Relaxed structures: TiVGe4

Biaxial strain was applied to TiVGe4 in the (001) plane. Positive strain is tensile. Indices refer to the conventional cell of the ordered crystal (F222). The atoms and the rest of the lattice relaxed, so that the only stress is the imposed one.

TiVGe4 (F222), +0.8% biaxial strain in the (001) plane, relaxed in r2SCAN (VASP):
{"group": "F222", "cell": {"a": 4.964, "b": 8.572, "c": 8.63}, "sites": [["Ge", "8f", 0, 0.1673, 0], ["Ge", "8i", 0.25, 0.0843, 0.25], ["Ti", "4d", 0.25, 0.25, 0.75], ["V", "4b", 0, 0, 0.5]]}

TiVGe4 (F222), +0.8% biaxial strain in the (001) plane, relaxed in PBEsol (VASP):
{"group": "F222", "cell": {"a": 4.938, "b": 8.485, "c": 8.613}, "sites": [["Ge", "8f", 0, 0.1685, 0], ["Ge", "8i", 0.25, 0.0832, 0.25], ["Ti", "4d", 0.25, 0.25, 0.75], ["V", "4b", 0, 0, 0.5]]}

TiVGe4 (F222), +1.6% biaxial strain in the (001) plane, relaxed in r2SCAN (VASP):
{"group": "F222", "cell": {"a": 5.003, "b": 8.599, "c": 8.64}, "sites": [["Ge", "8g", 0, 0, 0.1679], ["Ge", "8h", 0.25, 0.25, 0.5835], ["Ti", "4c", 0.25, 0.25, 0.25], ["V", "4b", 0, 0, 0.5]]}

TiVGe4 (F222), +1.6% biaxial strain in the (001) plane, relaxed in PBEsol (VASP):
{"group": "F222", "cell": {"a": 4.977, "b": 8.553, "c": 8.582}, "sites": [["Ge", "8f", 0, 0.1691, 0], ["Ge", "8i", 0.25, 0.0824, 0.25], ["Ti", "4d", 0.25, 0.25, 0.75], ["V", "4b", 0, 0, 0.5]]}

TiVGe4 (F222), +2.4% biaxial strain in the (001) plane, relaxed in r2SCAN (VASP):
{"group": "F222", "cell": {"a": 5.043, "b": 8.569, "c": 8.708}, "sites": [["Ge", "8g", 0, 0, 0.1688], ["Ge", "8h", 0.25, 0.25, 0.5827], ["Ti", "4c", 0.25, 0.25, 0.25], ["V", "4b", 0, 0, 0.5]]}

TiVGe4 (F222), +2.4% biaxial strain in the (001) plane, relaxed in PBEsol (VASP):
{"group": "F222", "cell": {"a": 5.016, "b": 8.554, "c": 8.62}, "sites": [["Ge", "8g", 0, 0, 0.1699], ["Ge", "8h", 0.25, 0.25, 0.5816], ["Ti", "4c", 0.25, 0.25, 0.25], ["V", "4b", 0, 0, 0.5]]}

TiVGe4 (F222), +2.4% biaxial strain in the (001) plane, other dimensions held, relaxed in r2SCAN (VASP):
{"group": "F222", "cell": {"a": 5.043, "b": 8.663, "c": 8.708}, "sites": [["Ge", "8g", 0, 0, 0.1683], ["Ge", "8h", 0.25, 0.25, 0.5833], ["Ti", "4c", 0.25, 0.25, 0.25], ["V", "4b", 0, 0, 0.5]]}

TiVGe4 (F222), +2.4% biaxial strain in the (001) plane, other dimensions held, relaxed in PBEsol (VASP):
{"group": "F222", "cell": {"a": 5.016, "b": 8.62, "c": 8.643}, "sites": [["Ge", "8f", 0, 0.1696, 0], ["Ge", "8i", 0.25, 0.0821, 0.25], ["Ti", "4d", 0.25, 0.25, 0.75], ["V", "4b", 0, 0, 0.5]]}
